Crystal record: Y2PTe2S (P-3m1)

Y2PTe2S was derived from Bi2SbTe2S (P-3m1; itself made from BiTe by substitution) by replacing Bi by Y, then replacing Sb by P.

r2SCAN: meta-GGA DFT (VASP), gave the structure
PBE: plane-wave DFT (VASP), relaxed for itself
SevenNet-0: machine-learned potential, relaxed for itself

Computing times, on virtual CPUs of a shared server
Method | k-points | One run
r2SCAN (VASP) | 12×12×3 | not given
r2SCAN (GPAW) | 12×12×3 | 2.5 min on 6 CPUs
PBE (VASP) | 12×12×3 | not given
SevenNet-0 | n/a | under 1 s on 1 CPU
One run is the wall time to compute the 6-atom cell from scratch, at fixed geometry with those k-points, plus any analysis of its bands, orbitals and charges, which differs between methods.

A machine-learned potential finds that this structure, once disturbed, distorts and gains at least 82 meV per atom. The density of states is a broadened average over interpolated bands, and can be 20% or more from the value at the Fermi level itself. The formation energy's elemental references include orthorhombic P and the S8 molecule.

data_Y2PTe2S
_symmetry_space_group_name_H-M 'P-3m1'
_symmetry_Int_Tables_number 164
_cell_length_a 3.956
_cell_length_b 3.956
_cell_length_c 10.937
_cell_angle_alpha 90
_cell_angle_beta 90
_cell_angle_gamma 120
loop_
_atom_site_label
_atom_site_fract_x
_atom_site_fract_y
_atom_site_fract_z
S1 0 0 0
P1 0 0 0.5
Te1 0.3333 0.6667 0.3358
Y1 0.6667 0.3333 0.1356

At 0 K, SevenNet-0 finds it unstable, with imaginary vibration at the zone centre (down to 88i cm⁻¹).

Method | Formation energy (eV/atom) | Volume per atom (Å³) | Bulk modulus (GPa) | Density of states at E_F (states/eV per atom)
r2SCAN | −0.957 | 24.70 | n/a | 1.03
PBE | −0.846 | 24.62 | n/a | 0.98
SevenNet-0 | −1.072 | 25.61 | 74 | n/a

It has no band gap in r2SCAN, and the states at the Fermi level are mainly Y d and P p.